Crystal record: Ti4C3Si (Pmm2)

Ti4C3Si was modelled from Mo4C3Si (Pmm2; itself made from MoC by substitution) by replacing Mo by Ti.

Our DFT code relaxed the cell in r2SCAN, with our DFT code's soft PAW datasets, plane waves to 500 eV, Gaussian smearing of 0.1 eV. A copy was also relaxed with the hybrid HSE06 (our DFT code) and PBEsol (our DFT code).

Computing times, on virtual CPUs of a shared AMD EPYC server
Method | k-points | One run
r2SCAN (our DFT code) | 14×7×8 | 1.8 min on 1 CPU
r2SCAN (VASP) | 14×7×8 | not given
PBEsol (our DFT code) | 14×7×8 | 70 s on 1 CPU
MS-PBEl (VASP) | 14×7×8 | not given
HSE06 (our DFT code) | 11×6×7 | 80 s on 6 CPUs
HISS+SOC (our DFT code) | 11×6×7 | 3.2 min on 16 CPUs
PBEsol+DMFT (w2dynamics) | 12×6×6 | not given
One run is the wall time to compute the 8-atom cell from scratch, at fixed geometry with those k-points, plus any analysis of its bands, orbitals and charges, which differs between methods. DMFT's k-points and times are for primitive cells, which can have fewer atoms, and one run covers its bands and all the iterations of its loop.

An atom moved by 1.4 Å as the cell relaxed, so its bonds may not be those that it was built with. A machine-learned potential finds that this structure, once disturbed, distorts and gains at least 412 meV per atom. The formation energy's elemental references include diamond-cubic C. HSE06 tends to make a metal's bands too wide and its moments too large, so a GGA is often nearer to measurement. The density of states is a broadened average over interpolated bands, and can be 20% or more from the value at the Fermi level itself.

The crystal is orthorhombic (Pmm2). Its primitive cell in fractional coordinates:
a, b, c = 3.008, 6.162, 5.343 Å; α, β, γ = 90°, 90°, 90°
C 0 0.5 0.2166
C 0 0 0.1493
C 0.5 0.5 0.7305
Si 0.5 0 0.3902
Ti 0.5 0.716 0.0516
Ti 0.5 0.284 0.0516
Ti 0 0.7006 0.5385
Ti 0 0.2994 0.5385

Formation energy (eV/atom): r2SCAN gives −0.371, HSE06 gives −0.349, PBEsol gives −0.313
Volume per atom (Å³): r2SCAN gives 12.38, HSE06 gives 12.21, PBEsol gives 12.07
Density of states at E_F (states/eV per atom): r2SCAN gives 0.38, HSE06 gives 0.19, PBEsol gives 0.48
Highest phonon at Γ (cm⁻¹): HSE06 gives 630, PBEsol gives 622

It has no band gap in r2SCAN, and the states at the Fermi level are mainly Ti d. It has none in HSE06 or HISS+SOC either. Dynamical mean-field theory (PBEsol+DMFT in w2dynamics; U = 3.7 eV and J = 0.57 eV on Ti d) describes the paramagnet at 600 K. Such results depend on U and J. The paramagnet is a Fermi liquid. It has a mass enhancement of 1.1 and no large unscreened d moment.

A sample of this composition has been made, with a cell that fits P63/mmc (Magnuson et al., 2006).

At 0 K, PBEsol finds it unstable against strain.